Computed properties of InGaBi2 (Ama2)

InGaBi2 was built from InGaBi2 (I-42d) by rearranging the Ga and In atoms into a pattern of space group Ama2.

Method
GPAW relaxed the cell in PBEsol, with GPAW's PBE PAW data sets, plane waves to 550 eV, Gaussian smearing of 0.1 eV. A copy was also relaxed with the machine-learned potential MACE-MPA-0.

Computing times, on virtual CPUs of a shared AMD EPYC server
Method | k-points | One run
PBEsol (GPAW) | 6×6×5 | 9.2 min on 8 CPUs
MACE-MPA-0 | n/a | under 1 s on 1 CPU
One run is the wall time to compute the 16-atom cell from scratch, at fixed geometry with those k-points, plus any analysis of its bands, orbitals and charges, which differs between methods.

Properties
Method | Formation energy (eV/atom) | Volume per atom (Å³) | Bulk modulus (GPa)
PBEsol | 0.042 | 34.56 | n/a
MACE-MPA-0 | 0.024 | 35.71 | 34

It has no band gap in PBEsol.

Stability
At 0 K, MACE-MPA-0 finds no imaginary vibration in a supercell of 64 atoms. In PBEsol another ordering, of space group Fdd2, lies 6 meV/atom lower.

Structure
The crystal is orthorhombic, Ama2 (No. 40), with a = 9.225 Å, b = 9.214 Å, c = 13.010 Å. Its sites are Ga 4b (3/4, 0.249, 0.2499), 4a (0, 0, 0.4992); In 4a (0, 0, 0.0010), 4b (1/4, 0.248, 0.2497); Bi 4b (3/4, 0.010, 0.3793), 4b (1/4, 0.010, 0.8706), 8c (0.010, 0.241, 0.6251).